NbMn4Al (F-43m)

NbMn4Al was derived from NbMn4In (F-43m) by replacing In by Al.

r2SCAN: meta-GGA DFT (our DFT code), gave the structure
HSE06: hybrid DFT (our DFT code), relaxed for itself
PBEsol: plane-wave DFT (our DFT code), relaxed for itself
LDA+SOC: plane-wave DFT (VASP), at the r2SCAN geometry

Computing times, on virtual CPUs of a shared AMD EPYC server
Method | k-points | One run
r2SCAN (our DFT code) | 10×10×10 | 86 s on 1 CPU
PBEsol (our DFT code) | 10×10×10 | 45 s on 1 CPU
LDA+SOC (VASP) | 10×10×10 | not given
rSCAN (VASP) | 10×10×10 | not given
MS-B86bl (VASP) | 10×10×10 | not given
HSE06 (our DFT code) | 8×8×8 | 59 s on 12 CPUs
PBEsol+DMFT (w2dynamics) | 14×14×14 | not given
One run is the wall time to compute the 6-atom cell from scratch, at fixed geometry with those k-points, plus any analysis of its bands, orbitals and charges, which differs between methods. DMFT's k-points and times are for primitive cells, which can have fewer atoms, and one run covers its bands and all the iterations of its loop.

r2SCAN tends to overstate a metal's moments. The formation energy's elemental references include antiferromagnetic fcc Mn. HSE06 tends to make a metal's bands too wide and its moments too large, so a GGA is often nearer to measurement. The density of states is a broadened average over interpolated bands, and can be 20% or more from the value at the Fermi level itself. The spins were started parallel, and another order may lie lower.

The crystal is cubic (F-43m). Its primitive cell in extended XYZ format, in Å:
6
Lattice="0 3.6017 3.6017 3.6017 0 3.6017 3.6017 3.6017 0" pbc="T T T"
Mn 4.511 2.692 4.511
Mn 4.511 4.511 2.692
Mn 2.692 2.692 2.692
Mn 2.692 4.511 4.511
Nb 0 0 0
Al 5.403 5.403 5.403

Property | Method and value
Formation energy (eV/atom) | r2SCAN gives 0.066, HSE06 gives 0.136, PBEsol gives −0.244
Spin moment per atom (μB) | r2SCAN gives 2.03, HSE06 gives 2.33, PBEsol gives 0.38, LDA+SOC gives 0.62
Volume per atom (Å³) | r2SCAN gives 15.57, HSE06 gives 17.22, PBEsol gives 12.25
Bulk modulus (GPa) | PBEsol gives 232
Density of states at E_F (states/eV per atom) | r2SCAN gives 0.78, HSE06 gives 0.08, PBEsol gives 1.17, LDA+SOC gives 1.33
Shear modulus (GPa) | PBEsol gives 80

It has no band gap in r2SCAN. It has none in HSE06 either. Dynamical mean-field theory (PBEsol+DMFT in w2dynamics; U = 6 eV and J = 0.76 eV on Mn d; U = 3 eV and J = 0.48 eV on Nb d) describes the paramagnet at 600 K. Such results depend on U and J. The paramagnet is a metal whose carriers scatter strongly off the large moments of Mn, so no mass enhancement is given. It has unscreened d moments of up to 2.2 μB.

At 0 K, r2SCAN finds it unstable, with imaginary vibration at the zone centre (down to 98i cm⁻¹), though PBEsol finds no imaginary vibration at the zone centre. In r2SCAN it is unstable against its elements.